Relaxed structures: Cs2TeI4

One point defect at a time was put into Cs2TeI4: Te vacancy; I vacancy; Cs vacancy. The perfect cell has 28 atoms. Its lattice was held, and the atoms relaxed.

A neutral Te vacancy in Cs2TeI4 (I4/mmm), 28-atom cell, spin-polarized, relaxed in r2SCAN:
{"group": "I4/mmm", "cell": {"a": 12.192, "c": 20.356}, "sites": [["Cs", "16m", 0.2401, 0.2401, 0.121], ["I", "8i", 0, 0.2492, 0], ["I", "8j", 0, 0.2429, 0.5], ["I", "16n", 0, 0.2559, 0.2544], ["Te", "2b", 0, 0, 0.5], ["Te", "4d", 0, 0.5, 0.25]]}

A neutral Te vacancy in Cs2TeI4 (I4/mmm), 28-atom cell, spin-polarized, relaxed in PBEsol (doubtful):
{"group": "I4/mmm", "cell": {"a": 11.875, "c": 20.072}, "sites": [["Cs", "16m", 0.2396, 0.2396, 0.1206], ["I", "8i", 0, 0.2556, 0], ["I", "8j", 0, 0.2479, 0.5], ["I", "16n", 0, 0.2521, 0.2545], ["Te", "2b", 0, 0, 0.5], ["Te", "4d", 0, 0.5, 0.25]]}

A neutral I vacancy in Cs2TeI4 (I4/mmm), 28-atom cell, spin-polarized, relaxed in r2SCAN:
{"group": "Imm2", "cell": {"a": 12.192, "b": 20.356, "c": 12.192}, "sites": [["Cs", "8e", 0.2452, 0.1219, 0.7533], ["Cs", "8e", 0.2458, 0.3724, 0.747], ["I", "2a", 0, 0, 0.7426], ["I", "2b", 0, 0.5, 0.2392], ["I", "2b", 0, 0.5, 0.7481], ["I", "4c", 0.2453, 0, 0.0094], ["I", "4c", 0.2463, 0.5, 0.9929], ["I", "4d", 0, 0.2493, 0.7466], ["I", "4d", 0, 0.2495, 0.2552], ["I", "8e", 0.2457, 0.2483, 0.5004], ["Te", "2a", 0, 0, 0.0169], ["Te", "2b", 0, 0.5, 0.9923], ["Te", "4d", 0, 0.2489, 0.5003]]}

A neutral I vacancy in Cs2TeI4 (I4/mmm), 28-atom cell, spin-polarized, relaxed in PBEsol:
{"group": "Imm2", "cell": {"a": 11.875, "b": 20.072, "c": 11.875}, "sites": [["Cs", "8e", 0.2456, 0.1223, 0.7535], ["Cs", "8e", 0.246, 0.3728, 0.7473], ["I", "2a", 0, 0, 0.7388], ["I", "2b", 0, 0.5, 0.2433], ["I", "2b", 0, 0.5, 0.7442], ["I", "4c", 0.2492, 0, 0.0081], ["I", "4c", 0.2494, 0, 0.4945], ["I", "4d", 0, 0.2492, 0.2514], ["I", "4d", 0, 0.2496, 0.7509], ["I", "8e", 0.2497, 0.2484, 0.5008], ["Te", "2a", 0, 0, 0.0137], ["Te", "2b", 0, 0.5, 0.9928], ["Te", "4d", 0, 0.2489, 0.5007]]}

A neutral Cs vacancy in Cs2TeI4 (I4/mmm), 28-atom cell, spin-polarized, relaxed in r2SCAN:
{"group": "I-42m", "cell": {"a": 12.192, "c": 20.356}, "sites": [["Cs", "2a", 0, 0, 0], ["Cs", "4c", 0, 0.5, 0], ["Cs", "4d", 0, 0.5, 0.25], ["Cs", "4e", 0, 0, 0.2532], ["I", "16j", 0.0034, 0.2491, 0.8744], ["I", "16j", 0.008, 0.2512, 0.3743], ["Te", "8i", 0.2487, 0.2487, 0.3737]]}

A neutral Cs vacancy in Cs2TeI4 (I4/mmm), 28-atom cell, spin-polarized, relaxed in PBEsol:
{"group": "I-42m", "cell": {"a": 11.875, "c": 20.072}, "sites": [["Cs", "2a", 0, 0, 0], ["Cs", "4c", 0, 0.5, 0], ["Cs", "4d", 0, 0.5, 0.25], ["Cs", "4e", 0, 0, 0.2531], ["I", "16j", 0.0001, 0.249, 0.1254], ["I", "16j", 0.0032, 0.2514, 0.374], ["Te", "8i", 0.2487, 0.2487, 0.3736]]}
